Relaxed structures: KNa2P

The outermost plane of Na on both faces of a (110) film of KNa2P was replaced by Li, Ag or In. The film has 12 atoms in its cell. They relaxed, at the in-plane lattice that an earlier step gave it.

A (110) film of KNa2P, about 8 Å thick (on the ordered crystal's own axes), relaxed in PBEsol (VASP):
12
Lattice="5.0609 0 0 0 7.1573 0 0 0 18.0613" pbc="T T F"
Na 0 1.422 6.277
Na 0 5.736 6.277
K 2.53 3.579 6.449
P 2.53 0 6.642
K 0 0 9.031
Na 2.53 1.788 9.031
P 0 3.579 9.031
Na 2.53 5.369 9.031
P 2.53 0 11.42
K 2.53 3.579 11.612
Na 0 1.422 11.784
Na 0 5.736 11.784

A (110) film of KNa2P, about 8 Å thick (on the ordered crystal's own axes), with Li for the outermost Na, relaxed in PBEsol (VASP):
12
Lattice="5.0609 0 0 0 7.1573 0 0 0 18.4999" pbc="T T F"
K 2.53 3.579 6.449
Li 0 1.295 6.726
Li 0 5.862 6.726
P 2.53 0 6.881
K 0 0 9.25
Na 2.53 1.872 9.25
P 0 3.579 9.25
Na 2.53 5.285 9.25
P 2.53 0 11.619
Li 0 1.295 11.774
Li 0 5.862 11.774
K 2.53 3.579 12.051

A (110) film of KNa2P, about 8 Å thick (on the ordered crystal's own axes), with Ag for the outermost Na, relaxed in PBEsol (VASP):
12
Lattice="5.0609 0 0 0 7.1573 0 0 0 18.4999" pbc="T T F"
K 2.53 3.579 6.113
Ag 0 1.335 6.686
Ag 0 5.823 6.686
P 2.53 0 6.894
K 0 0 9.25
Na 2.53 1.938 9.25
P 0 3.579 9.25
Na 2.53 5.219 9.25
P 2.53 0 11.606
Ag 0 1.335 11.814
Ag 0 5.823 11.814
K 2.53 3.579 12.386

A (110) film of KNa2P, about 8 Å thick (on the ordered crystal's own axes), with In for the outermost Na, relaxed in PBEsol (VASP):
12
Lattice="5.0609 0 0 0 7.1573 0 0 0 18.4999" pbc="T T F"
K 2.53 3.579 5.188
In 0 1.757 6.61
In 0 5.4 6.61
P 2.53 0 6.879
K 0 0 9.25
Na 2.53 2.023 9.25
P 0 3.579 9.25
Na 2.53 5.134 9.25
P 2.53 0 11.621
In 0 1.757 11.89
In 0 5.4 11.89
K 2.53 3.579 13.312
